Relaxed structures: NbW2C2N

Biaxial strain was applied to NbW2C2N in the (0001) plane. Positive strain is tensile. The atoms and the rest of the lattice relaxed, so that the only stress is the imposed one.

NbW2C2N (P3m1), +1% biaxial strain in the (0001) plane, relaxed in LDA (VASP):
{"group": "P3m1", "cell": {"a": 2.931, "c": 8.467}, "sites": [["C", "1a", 0, 0, 0.173], ["C", "1a", 0, 0, 0.5032], ["N", "1a", 0, 0, 0.8251], ["Nb", "1b", "1/3", "2/3", 0.0005], ["W", "1b", "1/3", "2/3", 0.334], ["W", "1b", "1/3", "2/3", 0.6643]]}

NbW2C2N (P3m1), +2% biaxial strain in the (0001) plane, relaxed in LDA (VASP):
{"group": "P3m1", "cell": {"a": 2.96, "c": 8.437}, "sites": [["C", "1a", 0, 0, 0.1729], ["C", "1a", 0, 0, 0.5032], ["N", "1a", 0, 0, 0.8252], ["Nb", "1b", "1/3", "2/3", 0.0005], ["W", "1b", "1/3", "2/3", 0.3339], ["W", "1b", "1/3", "2/3", 0.6642]]}

NbW2C2N (P3m1), +3% biaxial strain in the (0001) plane, relaxed in LDA (VASP):
{"group": "P3m1", "cell": {"a": 2.989, "c": 8.408}, "sites": [["C", "1a", 0, 0, 0.1729], ["C", "1a", 0, 0, 0.5032], ["N", "1a", 0, 0, 0.8253], ["Nb", "1b", "1/3", "2/3", 0.0006], ["W", "1b", "1/3", "2/3", 0.3339], ["W", "1b", "1/3", "2/3", 0.6642]]}

NbW2C2N (P3m1), +3% biaxial strain in the (0001) plane, other dimensions held, relaxed in LDA (VASP):
{"group": "P3m1", "cell": {"a": 2.989, "c": 8.5}, "sites": [["C", "1a", 0, 0, 0.1734], ["C", "1a", 0, 0, 0.5033], ["N", "1a", 0, 0, 0.8246], ["Nb", "1b", "1/3", "2/3", 0.0007], ["W", "1b", "1/3", "2/3", 0.334], ["W", "1b", "1/3", "2/3", 0.664]]}
